Monoclinic MoSn2S3Se3 from first principles

This crystal was derived from ZrSn2S3Se3 (Cm; itself made from SnS2 by substitution) by replacing Zr by Mo.

VASP relaxed the cell in r2SCAN+rVV10, with PBE PAW potentials (S, Se, Mo_sv, Sn_d), a 500 eV cutoff, Gaussian smearing of 0.1 eV. That geometry also served for the hybrid HSE06 (VASP). A copy was also relaxed with rev-vdW-DF2 (VASP).

Computing times, on virtual CPUs of a shared Intel Xeon server
Method | k-points | One run
r2SCAN+rVV10 (VASP) | 8×5×8 | 2.9 min on 16 CPUs
rev-vdW-DF2 (VASP) | 8×5×8 | 1.9 min on 8 CPUs
HSE06 (VASP) | 4×3×4 | 13 min on 16 CPUs
One run is the wall time to compute the 9-atom cell from scratch, at fixed geometry with those k-points, plus any analysis of its bands, orbitals and charges, which differs between methods.

A machine-learned potential finds that this structure, once disturbed, distorts and gains at least 18 meV per atom. The formation energy's elemental references include the S8 molecule.

The crystal is monoclinic (Cm). Its primitive cell in POSCAR format:
MoSn2S3Se3
1.0
0 3.6127 0
-0.1211 0 5.9699
9.8992 -1.8064 -0.1672
S Se Mo Sn
3 3 1 2
Direct
0.4429 0.2479 0.8858
0.7782 0.2292 0.5564
0.109 0.2319 0.218
0.9015 0.7607 0.803
0.2218 0.7084 0.4436
0.5429 0.7859 0.0858
0.0031 0.0727 0.0062
0.3326 0.9879 0.6653
0.6679 0.9755 0.3358

Sn has 3 S at 2.57 to 2.66 and 3 Se at 2.66 to 2.71 Å; Mo has 3 S at 2.27 to 2.42 and 3 Se at 2.63 to 2.69 Å.

Method | Band gap (eV) | Formation energy (eV/atom) | Volume per atom (Å³)
r2SCAN+rVV10 | 0.16 | −0.478 | 23.71
HSE06 | 0.40 | n/a | n/a
rev-vdW-DF2 | 0.00 | −0.422 | 23.60

The r2SCAN+rVV10 gap is so narrow that the bands may be crossed or inverted.